Relaxed structures from a DFT study of interstitial Fe in ZnInGaO4 (R3m)

They can include metastable forms and reference structures, such as a clean host or a free molecule. Learned potentials proposed many of the starting structures, and made any amorphous part.

A periodic cell (FeGa9In9O36Zn9, charge +3, atomic moments summing to 4.8 μB), relaxed in r2SCAN:
64
Lattice="-4.966 -8.6013 0 4.966 -8.6013 0 -1.6553 -4.7785 8.5883" pbc="T T T"
Zn -0.051 -5.692 0.003
Zn 1.575 -2.878 0.003
Zn 0.005 -11.706 0.174
Zn -1.917 -8.469 0.175
Zn 1.857 -8.508 0.172
O -0.03 -15.29 0.532
O -1.723 -12.462 0.537
O -0.032 -9.553 0.524
O 1.64 -6.634 0.536
O 1.705 -12.444 0.599
O -3.392 -9.587 0.573
O 3.341 -9.618 0.6
O -1.69 -6.631 0.573
O -0.05 -3.814 0.592
Ga 0.043 -15.329 2.441
O -0.012 -11.443 2.419
O -1.672 -8.606 2.44
O 1.618 -8.623 2.42
O -0.025 -17.213 2.522
O 1.64 -14.328 2.524
Ga -1.703 -12.35 2.458
O -3.354 -11.461 2.504
Ga 1.556 -6.705 2.457
O -0.041 -5.723 2.504
O -1.683 -14.333 2.58
Ga 1.65 -12.43 2.58
Ga -3.351 -9.565 2.563
Ga 3.303 -9.57 2.579
Ga -0.034 -9.549 2.619
Ga -1.681 -6.673 2.564
Ga -0.029 -3.821 2.553
O 3.289 -11.47 2.676
O 0.061 -15.341 4.428
O -1.663 -12.309 4.423
O 1.537 -6.763 4.422
O -1.7 -18.072 4.528
O -4.925 -12.463 4.53
O 1.547 -12.448 4.529
O -0.029 -9.555 4.507
O -3.314 -9.55 4.488
O -1.676 -6.714 4.49
In -1.686 -14.334 4.758
In 3.286 -11.467 5.509
In -0.002 -17.21 5.557
In 1.647 -14.351 5.556
In -3.335 -11.437 5.571
In -0.034 -11.446 5.609
In -1.685 -8.6 5.587
In 1.607 -8.604 5.608
In -0.052 -5.749 5.573
O -5.007 -10.505 6.601
O -1.689 -10.527 6.631
O 1.64 -10.517 6.601
O -3.36 -7.631 6.61
O -0.018 -7.632 6.63
O -1.696 -4.767 6.602
O -1.68 -16.111 6.68
O -3.235 -13.438 6.664
O -0.137 -13.442 6.686
Fe -1.695 -14.324 7.292
Zn 1.649 -10.523 8.532
Zn -0.024 -19.099 8.556
Zn 3.274 -13.393 8.559
Zn -3.314 -7.664 8.561

A periodic cell (FeGa9In9O36Zn9, charge +2, atomic moments summing to 3.9 μB), relaxed in r2SCAN:
64
Lattice="-4.966 -8.6013 0 4.966 -8.6013 0 -1.6553 -4.7785 8.5883" pbc="T T T"
Zn -3.273 -11.541 0.015
Zn 0.084 -11.544 0.002
Zn -1.591 -8.629 0.002
Zn -3.273 -5.821 0.004
Zn -1.596 -14.178 0.185
Fe -4.765 -8.835 0.247
Zn 1.508 -8.772 0.161
O -0.001 -15.408 0.544
O 3.349 -9.571 0.516
O 1.781 -6.792 0.499
O 1.704 -12.5 0.581
O -1.587 -12.355 0.628
O -3.13 -9.666 0.62
O -0.056 -9.693 0.633
O -1.604 -6.744 0.566
O 0.049 -3.881 0.562
O 0.073 -17.297 2.446
O 1.697 -8.676 2.449
O -1.601 -14.372 2.457
O 1.701 -14.418 2.532
Ga 1.717 -12.497 2.536
O 3.371 -11.513 2.524
Ga -1.582 -6.754 2.532
O 0.088 -5.813 2.457
Ga 0.063 -3.898 2.529
Ga 0.042 -15.361 2.555
Ga -1.607 -12.455 2.592
O -3.266 -11.531 2.561
O 0.067 -11.533 2.643
Ga -3.217 -9.641 2.627
Ga 0.029 -9.624 2.596
Ga 3.354 -9.615 2.564
O -1.601 -8.655 2.586
Ga 1.725 -6.759 2.556
O -1.613 -18.181 4.495
O -3.24 -15.367 4.488
O 0.01 -15.374 4.488
O -4.906 -12.532 4.491
O -1.625 -12.531 4.521
O 1.734 -12.501 4.501
O -3.269 -9.618 4.541
O 0.092 -9.574 4.526
O -1.553 -6.736 4.493
In 1.716 -14.462 5.436
In 0.014 -11.505 5.421
In 3.415 -11.515 5.443
In 0.053 -17.269 5.616
In -1.612 -14.408 5.589
In -3.263 -11.537 5.601
In -1.596 -8.653 5.594
In 1.714 -8.649 5.604
In 0.063 -5.805 5.58
O -1.603 -16.305 6.643
O -3.261 -13.453 6.638
O -4.943 -10.592 6.625
O -1.579 -10.584 6.613
O -3.261 -7.687 6.622
O 0.062 -7.697 6.647
O 0.135 -13.396 6.679
O 1.72 -10.666 6.689
O -1.704 -4.806 6.715
Zn 1.7 -12.471 7.607
Zn -1.584 -10.584 8.585
Zn -3.263 -7.725 8.584

A periodic cell (FeGa9In9O36Zn9, charge +2, atomic moments summing to 3.9 μB), relaxed in r2SCAN:
64
Lattice="-4.966 -8.6013 0 4.966 -8.6013 0 -1.6553 -4.7785 8.5883" pbc="T T T"
Zn 1.574 -8.555 0.018
Zn -0.036 -5.719 0.013
Zn 3.228 -5.692 0.015
Zn -3.398 -5.973 0.208
Zn -1.474 -2.671 0.207
O 1.762 -12.487 0.302
O -1.658 -12.377 0.532
O -0.049 -9.58 0.532
O -0.133 -15.35 0.587
O -3.356 -9.537 0.586
O 3.294 -9.415 0.585
O -1.638 -6.764 0.588
O 1.592 -6.655 0.554
O 0.074 -3.81 0.589
O 1.63 -14.309 2.389
O 0.061 -11.505 2.382
O 3.277 -11.461 2.386
Ga -0.069 -15.232 2.514
O -1.711 -14.295 2.482
Ga -1.643 -12.396 2.5
Ga -3.328 -9.551 2.517
Ga -0.021 -9.584 2.501
Ga 3.224 -9.528 2.513
O 1.59 -8.576 2.478
Ga -1.662 -6.699 2.536
Ga 1.61 -6.666 2.52
Ga 0.006 -3.817 2.537
Ga 1.668 -12.431 2.6
O -3.304 -11.45 2.603
O -1.671 -8.618 2.607
O -0.036 -5.716 2.55
O -0.055 -17.172 2.68
O 0.012 -15.134 4.443
O 3.177 -9.65 4.441
O -3.312 -15.294 4.465
O -5.049 -12.384 4.463
O -1.606 -12.397 4.465
O 1.64 -12.415 4.502
O 0 -9.617 4.465
O -3.37 -9.526 4.507
O -1.735 -6.641 4.464
In -0.184 -17.101 5.067
In -3.325 -11.524 5.403
In -1.617 -8.565 5.399
In -0.024 -5.721 5.494
In -1.685 -14.303 5.564
In 1.632 -14.287 5.608
In -0.037 -11.451 5.608
In 3.261 -11.474 5.61
In 1.612 -8.594 5.566
O -1.623 -16.266 6.52
O -3.346 -13.369 6.566
O -0.037 -13.353 6.642
O 1.612 -10.497 6.64
O -1.851 -10.401 6.619
O -0.029 -7.623 6.565
O -1.659 -4.779 6.602
O -4.957 -10.683 6.724
O -3.158 -7.567 6.723
Fe -3.935 -9.194 7.214
Zn -1.629 -16.263 8.525
Zn -4.946 -16.223 8.524
Zn -3.329 -13.414 8.524
Zn -1.659 -4.776 8.53

A periodic cell (FeGa9In9O36Zn9, charge +1, atomic moments summing to 3 μB), relaxed in r2SCAN:
64
Lattice="-4.966 -8.6013 0 4.966 -8.6013 0 -1.6553 -4.7785 8.5883" pbc="T T T"
Zn -3.342 -5.964 0.209
Zn -1.474 -2.73 0.21
O 1.69 -12.444 0.449
O -1.638 -12.396 0.514
O -0.02 -9.592 0.514
O 1.605 -6.665 0.542
O -0.101 -15.357 0.558
O -3.361 -9.533 0.562
O 3.312 -9.442 0.559
O -1.591 -6.752 0.577
O 0.083 -3.856 0.578
O -1.701 -14.31 2.442
O 1.656 -14.345 2.384
O 3.317 -11.469 2.385
O 1.605 -8.58 2.442
Ga -0.055 -15.233 2.477
Ga -1.645 -12.411 2.493
Ga 1.668 -12.435 2.51
O -3.294 -11.461 2.508
O 0.033 -11.492 2.459
Ga -3.304 -9.565 2.498
Ga -0.011 -9.579 2.492
Ga 3.229 -9.544 2.476
O -1.658 -8.624 2.505
Ga -1.642 -6.718 2.537
Ga 1.622 -6.675 2.501
Ga 0.029 -3.826 2.538
O -0.025 -5.723 2.592
O -0.045 -17.181 2.66
O -3.302 -15.301 4.447
O 0.007 -15.119 4.4
O -1.644 -12.428 4.446
O 1.684 -12.446 4.442
O 3.159 -9.657 4.399
O 0.003 -9.573 4.445
O -4.99 -12.363 4.469
O -3.301 -9.567 4.458
O -1.724 -6.707 4.468
In -0.176 -17.109 4.962
In -3.294 -11.49 5.505
In 0.009 -11.479 5.503
In -1.632 -8.613 5.505
In -0.011 -5.731 5.466
In -1.685 -14.303 5.56
In 1.647 -14.318 5.576
In 3.287 -11.476 5.575
In 1.608 -8.601 5.558
O -1.663 -16.249 6.496
O -3.348 -13.38 6.582
O -0.003 -13.371 6.603
O -1.645 -10.523 6.567
O 1.641 -10.521 6.604
O -0.021 -7.618 6.581
O -1.648 -4.785 6.564
O -4.98 -10.69 6.759
O -3.159 -7.548 6.762
Fe -4.185 -9.052 7.135
Zn -1.642 -16.259 8.488
Zn -4.939 -16.23 8.543
Zn -3.316 -13.418 8.545
Zn -1.674 -10.506 8.524
Zn -1.655 -4.783 8.491
Zn -0.058 -13.341 8.566
Zn 1.59 -10.488 8.566

A periodic cell (FeGa25In25O100Zn25, charge +1, atomic moments summing to 3 μB), relaxed in r2SCAN:
176
Lattice="-8.2766 -4.7785 8.5883 0 9.557 8.5883 -8.2766 4.7785 -8.5883" pbc="T T T"
O -8.286 4.788 -6.173
Ga -9.935 3.831 -6.057
Ga -6.594 3.816 -6.038
Ga -8.279 6.739 -6.034
O -9.936 3.831 -4.129
O -6.649 3.841 -4.118
O -8.287 6.675 -4.115
In -3.31 1.903 -3.064
In -4.968 4.787 -3.054
In -6.62 7.649 -3.057
In -13.249 1.921 -3.046
In -9.936 1.924 -3.01
In -6.623 1.92 -3.047
In -11.588 4.785 -3.009
In -8.285 4.785 -3.011
In -9.937 7.657 -3.047
In -8.282 10.513 -3.031
O -11.594 2.875 -1.974
O -8.279 2.875 -1.974
O -4.976 2.884 -2.002
O -9.936 5.745 -1.974
O -6.621 5.741 -1.989
O -8.274 8.585 -1.997
Zn -13.201 0.02 -0.024
Zn -9.934 0.013 -0.021
Zn -6.667 0.017 -0.028
Zn -11.592 2.874 -0.003
Zn -8.279 2.873 -0.003
Zn -4.992 2.908 -0.039
Zn -9.936 5.741 -0.003
Zn -6.628 5.735 -0.024
Zn -8.269 8.567 -0.033
Zn -16.342 0.137 0.19
Zn -3.527 0.135 0.186
Zn -9.937 11.227 0.189
O -9.936 1.918 0.549
O -11.594 4.787 0.549
O -8.279 4.786 0.55
O -4.974 4.795 0.547
O -6.626 7.638 0.546
O -13.259 1.92 0.55
O -6.613 1.917 0.551
O -3.318 2.02 0.595
O -9.939 7.662 0.551
O -8.198 10.462 0.592
O -3.308 0.008 2.415
Ga -3.385 7.626 2.397
O -9.936 11.483 2.411
Ga -11.586 -0.942 2.518
Ga -8.281 -0.942 2.519
O -13.231 0.017 2.523
O -9.933 0.009 2.506
O -6.635 0.015 2.526
Ga -13.239 1.922 2.525
Ga -9.934 1.918 2.52
Ga -6.628 1.92 2.524
O -14.885 2.882 2.531
O -11.588 2.874 2.496
O -8.279 2.873 2.497
O -4.982 2.882 2.532
O -1.658 2.905 2.546
Ga -14.892 4.784 2.521
Ga -11.588 4.783 2.52
Ga -8.279 4.783 2.52
Ga -4.977 4.784 2.519
Ga -1.656 4.802 2.507
O -13.243 5.739 2.513
O -9.934 5.738 2.497
O -6.625 5.739 2.509
O -3.319 5.737 2.463
Ga -13.238 7.644 2.522
Ga -9.935 7.643 2.525
Ga -6.634 7.645 2.518
O -11.588 8.59 2.53
O -8.284 8.592 2.527
O -4.993 8.614 2.463
Ga -4.963 10.519 2.505
O -6.609 11.468 2.538
Ga -4.997 -0.965 2.55
Ga -3.312 1.959 2.553
Ga -11.622 10.499 2.552
Ga -8.251 10.501 2.551
O -3.358 7.655 4.394
O -11.589 -0.966 4.467
O -8.285 -0.969 4.465
O -4.946 -0.938 4.471
O -13.244 1.918 4.473
O -9.936 1.918 4.463
O -6.628 1.918 4.472
O -3.31 1.895 4.473
O -14.918 4.796 4.472
O -11.592 4.786 4.464
O -8.279 4.786 4.464
O -4.953 4.799 4.467
O -1.659 4.826 4.468
O -13.26 7.662 4.473
O -9.936 7.651 4.474
O -6.613 7.662 4.47
O -11.572 10.538 4.471
O -8.301 10.539 4.471
O -4.952 10.504 4.465
In -8.286 -2.875 5.526
In -9.936 -0.002 5.521
In -6.628 0.008 5.529
In -11.591 2.874 5.53
In -8.28 2.874 5.529
In -4.975 2.873 5.528
In -13.25 5.745 5.523
In -9.936 5.742 5.531
In -6.62 5.747 5.522
In -3.312 5.741 5.548
In -11.584 8.608 5.533
In -8.286 8.609 5.535
In -14.889 8.62 5.562
In -4.979 8.621 5.551
O -9.936 -1.942 6.588
O -6.619 -1.892 6.586
O -11.584 0.954 6.583
O -8.287 0.953 6.58
O -4.976 0.964 6.599
O -13.252 3.84 6.584
O -9.935 3.831 6.575
O -6.619 3.842 6.581
O -3.323 3.81 6.589
O -14.928 6.714 6.599
O -11.6 6.698 6.588
O -8.271 6.698 6.587
O -4.941 6.717 6.594
O -13.217 9.574 6.598
O -9.936 9.563 6.602
O -6.651 9.573 6.596
O -1.661 6.465 6.785
O -3.508 9.675 6.778
In -1.656 8.617 6.898
Zn -11.595 0.944 8.54
Zn -8.272 0.939 8.532
Zn -13.277 3.84 8.54
Zn -9.936 3.837 8.52
Zn -6.593 3.842 8.533
Zn -11.6 6.715 8.544
Zn -8.266 6.713 8.546
Zn -9.936 -1.873 8.553
Zn -6.602 -1.868 8.55
Zn -4.965 0.958 8.563
Zn -3.333 3.788 8.555
Zn -14.88 6.686 8.564
Zn -4.994 6.684 8.56
O -1.657 8.611 9.013
O -9.933 0.023 9.122
O -6.618 0.019 9.138
O -11.601 2.877 9.068
O -8.268 2.874 9.056
O -4.974 2.859 9.138
O -13.235 5.741 9.123
O -9.934 5.749 9.089
O -6.635 5.737 9.125
O -11.576 8.613 9.137
O -8.292 8.611 9.137
O -8.276 -2.755 9.184
O -3.399 5.683 9.181
O -14.812 8.569 9.18
O -5.055 8.567 9.179
Ga -8.209 2.842 10.967
O -9.93 3.82 11.011
Ga -9.935 5.798 11.02
O -8.272 0.96 11.061
O -6.608 3.83 11.057
Ga -6.631 5.735 11.099
O -11.599 6.707 11.065
O -8.27 6.705 11.059
O -4.988 6.687 11.129
O -8.225 2.861 12.993
O -9.94 5.714 12.988
Fe -9.912 3.701 13.055
O -6.646 5.722 13.057
O -8.081 4.902 15.372

A periodic cell (FeGa25In25O100Zn25, charge +1, atomic moments summing to 3 μB), relaxed in r2SCAN:
176
Lattice="-8.2766 -4.7785 8.5883 0 9.557 8.5883 -8.2766 4.7785 -8.5883" pbc="T T T"
Ga -9.938 3.827 -6.06
Ga -6.626 3.819 -6.057
O -8.278 4.772 -6.081
Ga -8.291 6.68 -6.056
O -9.942 3.83 -4.112
O -6.631 3.813 -4.106
O -8.291 6.679 -4.103
In -13.248 1.931 -3.038
In -9.935 1.932 -3.036
In -6.626 1.915 -3.024
In -3.324 1.918 -2.993
In -11.596 4.785 -3.046
In -8.294 4.773 -3.036
In -4.985 4.783 -3.028
In -9.95 7.643 -3.037
In -6.662 7.625 -2.996
In -8.332 10.522 -3
O -11.595 2.884 -1.967
O -8.285 2.873 -1.968
O -4.981 2.873 -1.962
O -9.949 5.734 -1.968
O -6.642 5.718 -1.962
O -8.297 8.6 -1.958
Zn -13.274 0.037 0.005
Zn -6.634 0.013 0.01
Zn -3.322 0.008 0.011
Zn -0.014 0.002 0.008
Zn -9.913 0.061 -0.002
Zn -11.608 2.884 -0.004
Zn -8.288 2.874 -0.002
Zn -4.982 2.873 0.01
Zn -1.666 2.862 0
Zn -9.956 5.746 -0.004
Zn -6.664 5.69 -0.003
Zn -3.313 5.701 -0.003
Zn -8.323 8.613 0.005
Zn -5.036 8.375 0.254
O -13.254 1.935 0.567
O -9.949 1.949 0.576
O -6.638 1.922 0.566
O -3.324 1.92 0.562
O -11.637 4.808 0.585
O -8.316 4.776 0.575
O -4.988 4.792 0.569
O -9.957 7.646 0.566
O -6.741 7.579 0.618
O -8.27 10.52 0.554
Ga -8.277 -0.943 2.54
Ga -4.972 -0.949 2.531
O -13.268 0.024 2.547
O -6.626 0.008 2.512
O -3.317 0.005 2.51
Ga -13.256 1.925 2.535
Ga -9.934 1.925 2.539
Ga -6.628 1.917 2.535
Ga -3.318 1.914 2.531
O -14.916 2.854 2.478
O -11.599 2.874 2.529
O -8.282 2.872 2.526
O -4.974 2.869 2.512
O -1.661 2.865 2.523
Ga -14.969 4.751 2.457
Ga -11.584 4.778 2.517
Ga -8.288 4.775 2.538
Ga -4.976 4.774 2.54
Ga -1.67 4.772 2.538
O -9.942 5.743 2.529
O -3.322 5.719 2.536
Ga -13.253 7.723 2.457
Ga -9.95 7.652 2.535
O -11.584 8.625 2.478
O -8.31 8.613 2.548
O -4.992 8.588 2.452
Ga -11.585 10.531 2.533
Ga -8.275 10.521 2.531
Ga -4.962 10.511 2.545
O -9.926 11.474 2.508
O -6.602 11.458 2.486
Ga -11.595 -0.895 2.582
O -9.923 0.021 2.559
O -6.634 5.717 2.559
Ga -6.677 7.623 2.583
Ga -3.299 7.626 2.572
O -13.294 5.766 2.66
O -15.05 4.684 4.423
O -13.237 7.827 4.423
O -11.603 -0.957 4.498
O -8.282 -0.946 4.494
O -4.975 -0.946 4.479
O -9.937 1.918 4.493
O -6.629 1.917 4.484
O -3.323 1.916 4.48
O -13.269 1.951 4.504
O -11.576 4.773 4.483
O -8.284 4.781 4.492
O -4.976 4.78 4.494
O -1.673 4.784 4.491
O -9.979 7.65 4.504
O -6.628 7.661 4.499
O -3.34 7.659 4.495
O -11.584 10.533 4.485
O -8.272 10.528 4.482
O -4.955 10.507 4.479
In -13.418 5.837 4.971
In -8.287 -2.847 5.564
In -9.934 0.002 5.559
In -6.63 0.006 5.551
In -11.581 2.841 5.553
In -8.275 2.867 5.562
In -4.975 2.873 5.551
In -9.906 5.743 5.553
In -6.624 5.736 5.56
In -3.332 5.735 5.565
In -14.933 8.647 5.588
In -11.589 8.65 5.593
In -8.289 8.618 5.561
In -4.977 8.611 5.597
In -1.67 8.611 5.555
O -14.919 6.703 6.542
O -9.942 -1.902 6.623
O -6.626 -1.901 6.62
O -11.598 0.942 6.618
O -8.283 0.959 6.623
O -4.974 0.961 6.597
O -9.94 3.829 6.621
O -6.628 3.827 6.623
O -3.321 3.824 6.62
O -8.27 6.708 6.619
O -4.978 6.696 6.624
O -1.691 6.709 6.626
O -13.251 9.579 6.63
O -9.928 9.586 6.627
O -6.633 9.57 6.626
O -3.318 9.563 6.629
O -13.264 3.646 6.792
O -11.446 6.799 6.791
Fe -12.483 5.297 7.169
Zn -4.984 0.968 8.533
Zn -14.908 6.697 8.529
Zn -6.641 -1.917 8.579
Zn -8.312 0.973 8.582
Zn -9.942 3.831 8.591
Zn -6.653 3.848 8.583
Zn -3.315 3.846 8.58
Zn -8.249 6.711 8.586
Zn -4.967 6.705 8.59
Zn -1.663 6.703 8.596
Zn -11.428 6.864 8.842
O -8.292 -2.868 9.148
O -6.622 0.019 9.128
O -8.295 2.879 9.149
O -4.982 2.861 9.129
O -13.216 5.719 9.085
O -3.317 5.751 9.149
O -14.899 8.594 9.142
O -9.941 -0.012 9.155
O -11.549 2.825 9.194
O -9.876 5.726 9.194
O -6.616 5.751 9.155
O -8.299 8.616 9.159
O -4.98 8.612 9.15
O -1.666 8.609 9.152
O -11.588 8.739 9.206
O -11.59 6.719 11.04
O -8.307 0.968 11.074
Ga -8.291 2.877 11.119
O -9.943 3.831 11.132
O -6.646 3.845 11.073
Ga -6.623 5.753 11.126
O -8.269 6.709 11.124
O -4.966 6.698 11.11
Ga -9.909 5.736 11.161
O -8.283 2.872 13.066
O -6.634 5.749 13.079
O -9.957 5.755 13.083
O -8.31 4.803 15.214

A periodic cell (FeGa9In9O36Zn9, charge +2, atomic moments summing to 3.8 μB), relaxed in r2SCAN:
64
Lattice="-4.966 -8.6013 0 4.966 -8.6013 0 -1.6553 -4.7785 8.5883" pbc="T T T"
Zn -3.347 -6.019 0.205
Zn -1.429 -2.698 0.205
O 1.701 -12.453 0.38
O -1.651 -12.391 0.515
O -0.03 -9.581 0.516
O 1.608 -6.666 0.544
O -0.108 -15.356 0.557
O -3.359 -9.535 0.567
O 3.309 -9.437 0.557
O -1.59 -6.759 0.576
O 0.089 -3.853 0.575
O 1.655 -14.331 2.367
O 0.045 -11.498 2.414
O 3.305 -11.476 2.367
Ga -0.055 -15.226 2.478
O -1.699 -14.305 2.45
Ga -1.643 -12.407 2.493
Ga 1.669 -12.435 2.528
O -3.297 -11.455 2.547
Ga -3.314 -9.56 2.501
Ga -0.013 -9.582 2.493
Ga 3.222 -9.548 2.478
O -1.665 -8.625 2.547
O 1.603 -8.585 2.451
Ga -1.638 -6.713 2.534
Ga 1.63 -6.68 2.507
Ga 0.026 -3.832 2.533
O -0.014 -5.73 2.59
O -0.052 -17.177 2.654
O 0.022 -15.124 4.407
O -1.621 -12.419 4.449
O 1.664 -12.434 4.45
O 3.173 -9.667 4.408
O 0.008 -9.596 4.449
O -3.28 -15.313 4.462
O -5.009 -12.372 4.463
O -3.349 -9.54 4.489
O -1.727 -6.686 4.463
In -0.18 -17.103 4.945
In -3.298 -11.516 5.448
In -1.612 -8.594 5.449
In -0.008 -11.468 5.54
In -0.008 -5.735 5.465
In -1.668 -14.31 5.561
In 1.649 -14.3 5.573
In 3.273 -11.488 5.574
In 1.623 -8.608 5.561
O -1.584 -16.292 6.505
O -3.338 -13.386 6.57
O -0.008 -13.367 6.613
O -1.745 -10.464 6.574
O 1.636 -10.517 6.614
O -0.011 -7.625 6.571
O -1.645 -4.789 6.572
O -4.952 -10.667 6.724
O -3.174 -7.587 6.724
Fe -4.182 -9.058 7.211
Zn -4.94 -16.227 8.533
Zn -1.668 -16.241 8.513
Zn -3.321 -13.42 8.533
Zn -1.663 -10.513 8.538
Zn -1.656 -4.782 8.498
Zn -0.062 -13.339 8.577
Zn 1.586 -10.484 8.578

A periodic cell (FeGa9In9O36Zn9), relaxed in r2SCAN:
64
Lattice="-4.966 -8.6013 0 4.966 -8.6013 0 -1.6553 -4.7785 8.5883" pbc="T T T"
Zn -3.323 -5.968 0.155
Zn -1.461 -2.745 0.151
O 1.685 -12.442 0.312
O -1.638 -12.39 0.522
O -0.026 -9.593 0.522
O 1.601 -6.662 0.532
O -0.098 -15.352 0.565
O -3.364 -9.532 0.585
O 3.311 -9.448 0.564
O -1.58 -6.78 0.592
O 0.11 -3.852 0.59
O -1.704 -14.304 2.443
O 1.659 -14.326 2.351
O 0.059 -11.506 2.439
O 3.303 -11.481 2.352
O 1.601 -8.581 2.442
Ga -0.051 -15.235 2.474
Ga -1.643 -12.406 2.491
Ga 1.683 -12.442 2.521
O -3.289 -11.447 2.528
Ga -3.316 -9.559 2.54
Ga -0.014 -9.582 2.491
Ga 3.234 -9.547 2.474
O -1.668 -8.637 2.529
Ga -1.642 -6.723 2.534
Ga 1.613 -6.67 2.486
Ga 0.032 -3.826 2.532
O -0.031 -5.721 2.571
O -0.044 -17.181 2.689
O -3.319 -15.291 4.42
O -0.002 -15.099 4.388
O -4.991 -12.371 4.45
O -1.641 -12.414 4.438
O 1.688 -12.447 4.447
O 3.14 -9.657 4.388
O -0.006 -9.58 4.438
O -3.3 -9.569 4.516
O -1.719 -6.701 4.451
In -0.196 -17.093 5.051
In -1.699 -14.286 5.546
In -3.301 -11.493 5.538
In 0.019 -11.482 5.518
In -1.635 -8.604 5.539
In 1.587 -8.594 5.547
In -0.017 -5.729 5.463
In 1.649 -14.323 5.606
In 3.296 -11.474 5.606
O -1.75 -16.195 6.5
O -3.351 -13.395 6.584
O -0.02 -13.37 6.607
O -1.627 -10.534 6.572
O 1.635 -10.506 6.607
O -0.012 -7.608 6.584
O -1.637 -4.792 6.576
O -4.964 -10.815 6.769
O -3.056 -7.503 6.765
Fe -4.166 -9.07 7.135
Zn -1.645 -16.256 8.465
Zn -4.934 -16.218 8.544
Zn -3.327 -13.429 8.543
Zn -1.7 -10.495 8.52
Zn -1.655 -4.782 8.5
Zn -0.057 -13.347 8.567
Zn 1.595 -10.484 8.567

A periodic cell (FeGa9In9O36Zn9, charge +3, atomic moments summing to 4.8 μB), relaxed in r2SCAN:
64
Lattice="-4.966 -8.6013 0 4.966 -8.6013 0 -1.6553 -4.7785 8.5883" pbc="T T T"
Zn -0.011 -17.138 0.039
Zn 1.62 -14.274 0.039
Zn 3.267 -11.438 0.041
Zn -3.281 -11.446 0.059
Zn -1.879 -8.656 0.218
Zn 1.875 -8.66 0.213
Fe -0.002 -5.554 0.218
O -0.002 -9.425 0.528
O -1.568 -6.645 0.507
O 1.594 -6.632 0.55
O -0.035 -15.252 0.603
O -1.639 -12.387 0.612
O 1.618 -12.355 0.591
O -0.007 -3.748 0.613
O -3.437 -9.593 0.664
O 3.427 -9.59 0.668
O 1.688 -14.312 2.438
O -0.007 -5.682 2.421
O -1.686 -8.555 2.455
O 1.676 -8.563 2.478
O 0.002 -17.154 2.633
Ga 0.016 -15.256 2.561
O -1.671 -14.308 2.609
Ga -1.647 -12.378 2.564
Ga 1.655 -12.39 2.554
O 3.314 -11.45 2.571
O -3.323 -11.448 2.605
O 0.003 -11.388 2.582
Ga -3.348 -9.532 2.633
Ga -0.007 -9.487 2.567
Ga 3.344 -9.542 2.641
Ga -1.663 -6.655 2.627
Ga 1.651 -6.659 2.601
Ga -0.013 -3.763 2.654
O -3.4 -15.261 4.519
O 0.066 -15.233 4.516
O -1.661 -12.37 4.539
O 1.665 -12.444 4.507
O -0.038 -9.463 4.519
O -1.637 -6.653 4.526
O -1.674 -18.13 4.556
O -4.984 -12.454 4.562
O -3.258 -9.512 4.567
In -1.661 -14.364 5.388
In 0.053 -11.405 5.432
In -3.374 -11.417 5.507
In -0.003 -17.161 5.605
In 1.668 -14.307 5.62
In 3.296 -11.44 5.62
In 1.645 -8.566 5.629
In -1.655 -8.543 5.632
In -0.025 -5.714 5.668
O -1.666 -16.163 6.614
O 1.61 -10.491 6.634
O -3.25 -13.316 6.718
O -0.067 -13.296 6.71
O -4.962 -10.483 6.656
O -3.307 -7.611 6.673
O -0.013 -7.622 6.695
O -1.674 -4.744 6.678
O -1.645 -10.605 6.825
Zn -1.65 -12.538 7.6
Zn -3.297 -19.058 8.584
Zn -1.664 -16.169 8.575
